Crystal record: Mg3Hg3Se5S (Cm)

This crystal was built from MgHgS2 (R3m; itself made from HgTe by substitution) by replacing 83.3% of the S by Se in an ordered pattern.

Method
We optimised the atoms and lattice with plane-wave PBE in Quantum ESPRESSO, keeping the symmetry. We then ran the hybrid HSE06@PBE (GPAW) on the result. For comparison we relaxed it with the machine-learned potential PET-OMat-S.

Computing times, on virtual CPUs of a shared server
Method | k-points | One run
PBE (Quantum ESPRESSO) | 4×4×4 | 2.6 min on 8 CPUs
HSE06@PBE (GPAW) | 2×2×2 | not given
PET-OMat-S | n/a | under 1 s on 1 CPU
One run is the wall time to compute the 12-atom cell from scratch, at fixed geometry with those k-points, plus any analysis of its bands, orbitals and charges, which differs between methods.

Spin-orbit coupling is left out of the properties listed below, though the crystal holds Hg.

Structure
The crystal is monoclinic (Cm). Its primitive cell in fractional coordinates:
a, b, c = 7.392, 7.482, 7.48 Å; α, β, γ = 119.99°, 70.31°, 99.7°
Mg 0.4903 0.6667 0.836
Mg 0.5084 0.0004 0.4979
Mg 0.5084 0.3329 0.1642
Se 0.6119 0.9965 0.1271
Se 0.6119 0.3369 0.7973
Se 0.6126 0.6667 0.4638
Se 0.135 0.3311 0.2865
Se 0.135 0.0022 0.6221
S 0.1342 0.6667 0.9564
Hg 0.0002 0.9883 0.9969
Hg 0.0002 0.3451 0.6753
Hg 0.0019 0.6667 0.3267

Hg has 1 S at 2.60 to 2.61 and 3 Se at 2.69 to 2.71 Å.

Properties
Property | Method and value
Band gap (eV) | PBE gives 0.29, HSE06@PBE gives 1.12
Volume per atom (Å³) | PBE gives 28.11, PET-OMat-S gives 28.14
Bulk modulus (GPa) | PET-OMat-S gives 44

The PBE gap is so narrow that the bands may be crossed or inverted.

Stability
At 0 K, PET-OMat-S finds no imaginary vibration at the zone centre. Its PBE energy of mixing from MgHgS2 and MgHgSe2 in the R3m structure is +8 meV/atom.